W3MoC4 (Amm2)

The starting structure is that of WC (P-6m2), with 1/4 of the W replaced by Mo in one ordered arrangement.

Quantum ESPRESSO relaxed the cell in PBE, with GBRV 1.5 ultrasoft PBE pseudopotentials, cutoffs of 50 Ry for the orbitals and 400 Ry for the density, and Gaussian smearing of 0.1 eV. A copy was also relaxed with the machine-learned potential MACE-MPA-0.

Computing times, on virtual CPUs of a shared server
Method | k-points | One run
PBE (Quantum ESPRESSO) | 12×7×7 | 2.8 min on 8 CPUs
LAK (VASP) | 12×7×7 | not given
MACE-MPA-0 | n/a | under 1 s on 1 CPU
One run is the wall time to compute the 8-atom cell from scratch, at fixed geometry with those k-points, plus any analysis of its bands, orbitals and charges, which differs between methods.

The density of states is a broadened average over interpolated bands, and can be 20% or more from the value at the Fermi level itself. The formation energy's elemental references include diamond-cubic C. The k-mesh alone can make changes of about 3% in the density of states, so its trend here is hardly resolved.

Orthorhombic, Amm2 (No. 38), with a = 2.922 Å, b = 5.685 Å, c = 10.110 Å
C 4d (0, 0.250, 0.1665), 4e (1/2, 0.250, 0.4169)
Mo 2b (1/2, 0, 0.7495)
W 2a (0, 0, 0.9996), 2b (1/2, 0, 0.2501), 2a (0, 0, 0.5006)

At 0 K, MACE-MPA-0 finds no imaginary vibration in a supercell of 16 atoms.

Formation energy (eV/atom): PBE gives −0.199, MACE-MPA-0 gives −0.114
Volume per atom (Å³): PBE gives 10.50, MACE-MPA-0 gives 10.26
Bulk modulus (GPa): MACE-MPA-0 gives 459
Density of states at E_F (states/eV per atom): PBE gives 0.17

It has no band gap in PBE.